Relaxed structures: Ca2RhZn3

One point defect at a time was put into Ca2RhZn3: Rh-on-Ca antisite; Rh vacancy. The perfect cell has 24 atoms. Its lattice was held, and the atoms relaxed.

Ca2RhZn3 (R-3m), relaxed in r2SCAN-L (VASP):
{"group": "R-3m", "cell": {"a": 5.395, "c": 13.364}, "sites": [["Ca", "6c", 0, 0, 0.3725], ["Rh", "3a", 0, 0, 0], ["Zn", "9d", 0, 0.5, 0.5]]}

Ca2RhZn3 (R-3m), relaxed in LDA (SIESTA):
{"group": "R-3m", "cell": {"a": 5.222, "c": 13.174}, "sites": [["Ca", "6c", 0, 0, 0.372], ["Rh", "3a", 0, 0, 0], ["Zn", "9d", 0, 0.5, 0.5]]}

A neutral Rh-on-Ca antisite in Ca2RhZn3 (R-3m), 24-atom cell, relaxed in r2SCAN (VASP):
{"group": "R3m", "cell": {"a": 10.781, "c": 13.333}, "sites": [["Ca", "3a", 0, 0, 0.3771], ["Ca", "9b", 0.039, 0.5195, 0.3694], ["Ca", "9b", 0.1668, 0.3336, 0.9627], ["Rh", "3a", 0, 0, 0.0006], ["Rh", "3a", 0, 0, 0.5835], ["Rh", "9b", 0.0005, 0.5003, 0.0017], ["Zn", "9b", 0.0837, 0.1675, 0.1655], ["Zn", "9b", 0.1712, 0.0856, 0.8415], ["Zn", "18c", 0.0938, 0.426, 0.1694]]}

A neutral Rh-on-Ca antisite in Ca2RhZn3 (R-3m), 24-atom cell, relaxed in PBEsol (VASP):
{"group": "R3m", "cell": {"a": 10.709, "c": 13.165}, "sites": [["Ca", "3a", 0, 0, 0.3787], ["Ca", "9b", 0.0327, 0.5163, 0.3695], ["Ca", "9b", 0.1668, 0.3336, 0.9623], ["Rh", "3a", 0, 0, 0.5898], ["Rh", "3a", 0, 0, 0], ["Rh", "9b", 0.0002, 0.5001, 0.002], ["Zn", "9b", 0.0839, 0.1677, 0.1658], ["Zn", "9b", 0.169, 0.0845, 0.8374], ["Zn", "18c", 0.0936, 0.426, 0.1701]]}

A neutral Rh-on-Ca antisite in Ca2RhZn3 (R-3m), 24-atom cell, relaxed in r2SCAN-L (VASP):
{"group": "R3m", "cell": {"a": 10.791, "c": 13.364}, "sites": [["Ca", "3a", 0, 0, 0.3779], ["Ca", "9b", 0.0002, 0.5001, 0.6292], ["Ca", "9b", 0.0393, 0.5197, 0.3691], ["Rh", "3a", 0, 0, 0.001], ["Rh", "3a", 0, 0, 0.5849], ["Rh", "9b", 0.002, 0.501, 0.0015], ["Zn", "9b", 0.0838, 0.1676, 0.1653], ["Zn", "9b", 0.1717, 0.0858, 0.8413], ["Zn", "18c", 0.0925, 0.4246, 0.1695]]}

A neutral Rh-on-Ca antisite in Ca2RhZn3 (R-3m), 24-atom cell, relaxed in LDA (SIESTA):
{"group": "R3m", "cell": {"a": 10.443, "c": 13.174}, "sites": [["Ca", "3a", 0, 0, 0.3794], ["Ca", "9b", 0.0302, 0.5151, 0.3694], ["Ca", "9b", 0.1672, 0.3343, 0.9629], ["Rh", "3a", 0, 0, 0.592], ["Rh", "3a", 0, 0, 0.9988], ["Rh", "9b", 0.0003, 0.5001, 0.002], ["Zn", "9b", 0.0838, 0.1677, 0.1654], ["Zn", "9b", 0.1693, 0.0847, 0.8362], ["Zn", "18c", 0.0917, 0.4244, 0.1703]]}

A neutral Rh vacancy in Ca2RhZn3 (R-3m), 24-atom cell, relaxed in r2SCAN (VASP):
{"group": "R-3m", "cell": {"a": 10.781, "c": 13.333}, "sites": [["Ca", "6c", 0, 0, 0.375], ["Ca", "18h", 0.0038, 0.5019, 0.3733], ["Rh", "9e", 0, 0.5, 0], ["Zn", "18g", 0, 0.2525, 0.5], ["Zn", "18h", 0.0821, 0.1643, 0.1715]]}

A neutral Rh vacancy in Ca2RhZn3 (R-3m), 24-atom cell, relaxed in PBEsol (VASP):
{"group": "R-3m", "cell": {"a": 10.709, "c": 13.165}, "sites": [["Ca", "6c", 0, 0, 0.3749], ["Ca", "18h", 0.004, 0.502, 0.3733], ["Rh", "9e", 0, 0.5, 0], ["Zn", "18g", 0, 0.2526, 0.5], ["Zn", "18h", 0.0822, 0.1644, 0.1709]]}

A neutral Rh vacancy in Ca2RhZn3 (R-3m), 24-atom cell, relaxed in r2SCAN-L (VASP):
{"group": "R-3m", "cell": {"a": 10.791, "c": 13.364}, "sites": [["Ca", "6c", 0, 0, 0.3747], ["Ca", "18h", 0.0042, 0.5021, 0.3735], ["Rh", "9e", 0, 0.5, 0], ["Zn", "18g", 0, 0.2528, 0.5], ["Zn", "18h", 0.0824, 0.1647, 0.1702]]}

A neutral Rh vacancy in Ca2RhZn3 (R-3m), 24-atom cell, relaxed in LDA (SIESTA):
{"group": "R-3m", "cell": {"a": 10.443, "c": 13.174}, "sites": [["Ca", "6c", 0, 0, 0.374], ["Ca", "18h", 0.0035, 0.5018, 0.373], ["Rh", "9e", 0, 0.5, 0], ["Zn", "18g", 0, 0.2524, 0.5], ["Zn", "18h", 0.0823, 0.1645, 0.1697]]}
